Relaxed structures: Au3Al2

Films of Au3Al2 were cut with (0001) or (10-11) faces. Each has the bulk's composition, and bare surfaces. Indices refer to the conventional cell of the ordered crystal (R-3m). On the hexagonal axes of the simpler crystal in which Al and Au aren't told apart, (0001) is of the type {0001}. The in-plane lattice was held at the bulk's, and all atoms relaxed.

Au3Al2 (R-3m), relaxed in r2SCAN+D4:
{"group": "R-3m", "cell": {"a": 3.068, "c": 30.818}, "sites": [["Al", "6c", 0, 0, 0.3989], ["Au", "3a", 0, 0, 0], ["Au", "6c", 0, 0, 0.2051]]}

The (0001) surface of Au3Al2 (R-3m), 10.3 Å film, relaxed in r2SCAN:
5
Lattice="3.0938 0 0 -1.5469 2.6793 0 0 0 20.9552" pbc="T T F"
Au 0 0 6.611
Al 0 1.786 8.487
Au 1.547 0.893 10.478
Al 0 0 12.468
Au 0 1.786 14.344

The (0001) surface of Au3Al2 (R-3m), 10.3 Å film, relaxed in PBEsol:
5
Lattice="3.0517 0 0 -1.5258 2.6428 0 0 0 20.9552" pbc="T T F"
Au 0 0 6.566
Al 0 1.762 8.47
Au 1.526 0.881 10.478
Al 0 0 12.485
Au 0 1.762 14.389

The (0001) surface of Au3Al2 (R-3m), 10.3 Å film, relaxed in r2SCAN+D4:
5
Lattice="3.068 0 0 -1.534 2.657 0 0 0 20.9552" pbc="T T F"
Au 0 0 6.587
Al 0 1.771 8.48
Au 1.534 0.886 10.478
Al 0 0 12.476
Au 0 1.771 14.368

The (10-11) surface of Au3Al2 (R-3m), 10.5 Å film, relaxed in r2SCAN:
20
Lattice="3.0938 0 0 -1.5469 10.2844 0 0 0 23.0015" pbc="T T F"
Au 1.547 0.795 6.84
Au 0 4.357 7.264
Al 1.547 9.172 7.399
Au 1.547 6.663 7.598
Al 0 1.952 8.549
Al 0 7.824 9.336
Au 1.547 3.707 9.629
Au 1.547 9.887 10.058
Au 0 5.851 10.828
Al 1.547 1.496 11.099
Al 1.547 7.668 11.903
Au 0 3.313 12.174
Au 0 9.561 12.944
Au 1.547 5.457 13.372
Al 0 1.34 13.665
Al 0 7.212 14.452
Au 1.547 2.501 15.403
Al 0 10.277 15.602
Au 0 4.807 15.738
Au 1.547 8.369 16.161

The (10-11) surface of Au3Al2 (R-3m), 10.5 Å film, relaxed in PBEsol:
20
Lattice="3.0517 0 0 -1.5258 10.3373 0 0 0 23.0015" pbc="T T F"
Au 1.526 0.825 6.84
Al 1.526 9.224 7.32
Au 0 4.428 7.42
Au 1.526 6.73 7.56
Al 0 1.988 8.545
Al 0 7.863 9.32
Au 1.526 3.725 9.708
Au 1.526 9.937 10.014
Au 0 5.895 10.827
Al 1.526 1.466 11.114
Al 1.526 7.745 11.888
Au 0 3.316 12.174
Au 0 9.611 12.987
Au 1.526 5.486 13.293
Al 0 1.349 13.682
Al 0 7.223 14.456
Au 1.526 2.482 15.441
Au 0 4.783 15.581
Al 0 10.324 15.681
Au 1.526 8.386 16.162

The (10-11) surface of Au3Al2 (R-3m), 10.5 Å film, relaxed in r2SCAN+D4:
20
Lattice="3.068 0 0 -1.534 10.312 0 0 0 23.0015" pbc="T T F"
Au 1.534 0.777 6.861
Au 0 4.345 7.26
Al 1.534 9.166 7.402
Au 1.534 6.656 7.63
Al 0 1.953 8.56
Al 0 7.848 9.354
Au 1.534 3.718 9.64
Au 1.534 9.912 10.067
Au 0 5.865 10.825
Al 1.534 1.502 11.095
Al 1.534 7.686 11.907
Au 0 3.324 12.177
Au 0 9.588 12.934
Au 1.534 5.47 13.362
Al 0 1.34 13.647
Al 0 7.236 14.442
Au 1.534 2.532 15.372
Al 1.534 0.023 15.599
Au 0 4.843 15.741
Au 1.534 8.411 16.14
